Crystal record: ZrIr2Ni (P4/mmm)

The starting structure is a calculated one from the Alexandria database (agm002348183).

r2SCAN: meta-GGA DFT, gave the structure
HSE06: hybrid DFT, relaxed for itself

Computing times, on virtual CPUs of a shared Intel Xeon server
Method | k-points | One run
r2SCAN | 10×10×11 | 56 s on 1 CPU
r2SCAN+rVV10 | 10×10×11 | 37 s on 1 CPU
HSE06 | 8×8×9 | 61 s on 4 CPUs
HSE12s | 8×8×9 | 63 s on 4 CPUs
PBEsol+DMFT (w2dynamics) | 14×14×14 | not given
One run is the wall time to compute the 4-atom cell from scratch, at fixed geometry with those k-points, plus any analysis of its bands, orbitals and charges, which differs between methods. DMFT's k-points and times are for primitive cells, which can have fewer atoms, and one run covers its bands and all the iterations of its loop.

The properties listed below are for a state with no moment on Ni. The plasma energy is the unscreened one, from the bands' slopes on the Fermi surface, which was sampled on a fine grid of its own, and not on the k-mesh. It is not the plasmon's energy, which is shifted by transitions between bands. Among metals that have been measured, Drude fits to optical data mostly come within 10% of such values for simple and noble metals. They are up to about 40% lower for transition metals and their compounds, and lower still for strongly correlated ones. The mean over directions is a root mean square. Spin-orbit coupling can matter with Ir: in tests on metals with 5d elements, it lowered the plasma energy by 5% typically and 17% at most. The resistivity is only the part that phonons cause in a perfect, ordered crystal, by the Boltzmann equation with harmonic phonons and no thermal expansion. In tests, half of 74 compounds measured 1.1 to 2 times r2SCAN's value, or 1.2 to 2.1 times PBEsol's, in part from their defects. A quarter measured more, carbides often several times as much, and a few about a third less than was computed. Spin-orbit coupling is left out, and can matter with Ir: in tests with Ta, W, Re, Ir and Pt, leaving it out put the resistivity 4 to 36% low. The mean over directions is the inverse of the mean conductivity, and is near a polycrystal's value. HSE06 tends to make a metal's bands too wide and its moments too large, so a GGA is often nearer to measurement.

Method | Formation energy (eV/atom) | Volume per atom (Å³) | Resistivity from phonons at 300 K (mean over directions), in μΩ cm | Drude plasma energy (mean over directions), in eV
r2SCAN | −0.664 | 14.71 | 12.6 | 5.35
HSE06 | −0.696 | 14.54 | n/a | n/a

It has no band gap in r2SCAN, and the states at the Fermi level are mainly Ir d and Ni d. It has none in HSE06 or HSE12s either. Dynamical mean-field theory (PBEsol+DMFT in w2dynamics; U = 8.5 eV and J = 0.93 eV on Ni d) describes the paramagnet at 600 K. Such results depend on U and J. The paramagnet is a Fermi liquid. It has a mass enhancement of 1.2 and no large unscreened d moment.

At 0 K, r2SCAN finds no imaginary vibration in a supercell of 144 atoms.

Tetragonal, P4/mmm (No. 123), with a = 3.931 Å, c = 3.807 Å
Ni 1c (1/2, 1/2, 0)
Zr 1a (0, 0, 0)
Ir 2e (0, 1/2, 1/2)